Relaxed structures: In2TeSe

In a sheet of In2TeSe, every In atom was replaced by Al or Ga. Each began in the structure of In2TeSe, and the atoms and the in-plane lattice relaxed within its symmetry.

A sheet of In2TeSe, relaxed in HSE06 (VASP):
4
Lattice="4.186 0 0 -2.093 3.6252 0 0 0 18.4837" pbc="T T F"
Te 0 2.417 6.532
In 2.093 1.208 7.975
In 2.093 1.208 10.772
Se 0 2.417 11.943

A sheet of In2TeSe, relaxed in HSEsol (VASP):
4
Lattice="4.1311 0 0 -2.0655 3.5776 0 0 0 18.4837" pbc="T T F"
Te 0 2.385 6.548
In 2.066 1.193 7.991
In 2.066 1.193 10.754
Se 0 2.385 11.929

A sheet of In2TeSe, relaxed in vdW-DF-cx (SIESTA):
4
Lattice="4.1815 0 0 -2.0908 3.6213 0 0 0 18.4837" pbc="T T F"
Te 0 2.414 6.482
In 2.091 1.207 7.974
In 2.091 1.207 10.765
Se 0 2.414 12.001

A sheet of Al2TeSe, relaxed in HSE06 (VASP):
4
Lattice="3.9168 0 0 -1.9584 3.392 0 0 0 18.0053" pbc="T T F"
Te 0 2.261 6.509
Al 1.958 1.131 7.849
Al 1.958 1.131 10.416
Se 0 2.261 11.479

A sheet of Al2TeSe, relaxed in HSEsol (VASP):
4
Lattice="3.8835 0 0 -1.9417 3.3632 0 0 0 18.0053" pbc="T T F"
Te 0 2.242 6.508
Al 1.942 1.121 7.852
Al 1.942 1.121 10.413
Se 0 2.242 11.48

A sheet of Ga2TeSe, relaxed in LDA (GPAW):
4
Lattice="3.8691 0 0 -1.9346 3.3508 0 0 0 17.8605" pbc="T T F"
Te 0 2.234 6.515
Ga 1.935 1.117 7.842
Ga 1.935 1.117 10.25
Se 0 2.234 11.349

A sheet of Ga2TeSe, relaxed in HSE06 (VASP):
4
Lattice="3.9288 0 0 -1.9644 3.4024 0 0 0 17.8605" pbc="T T F"
Te 0 2.268 6.496
Ga 1.964 1.134 7.822
Ga 1.964 1.134 10.277
Se 0 2.268 11.361

A sheet of Ga2TeSe, relaxed in HSEsol (VASP):
4
Lattice="3.8884 0 0 -1.9442 3.3675 0 0 0 17.8605" pbc="T T F"
Te 0 2.245 6.515
Ga 1.944 1.122 7.836
Ga 1.944 1.122 10.262
Se 0 2.245 11.343

A sheet of Ga2TeSe, relaxed in vdW-DF-cx (SIESTA):
4
Lattice="3.9563 0 0 -1.9781 3.4263 0 0 0 17.8605" pbc="T T F"
Te 0 2.284 6.457
Ga 1.978 1.142 7.82
Ga 1.978 1.142 10.276
Se 0 2.284 11.404
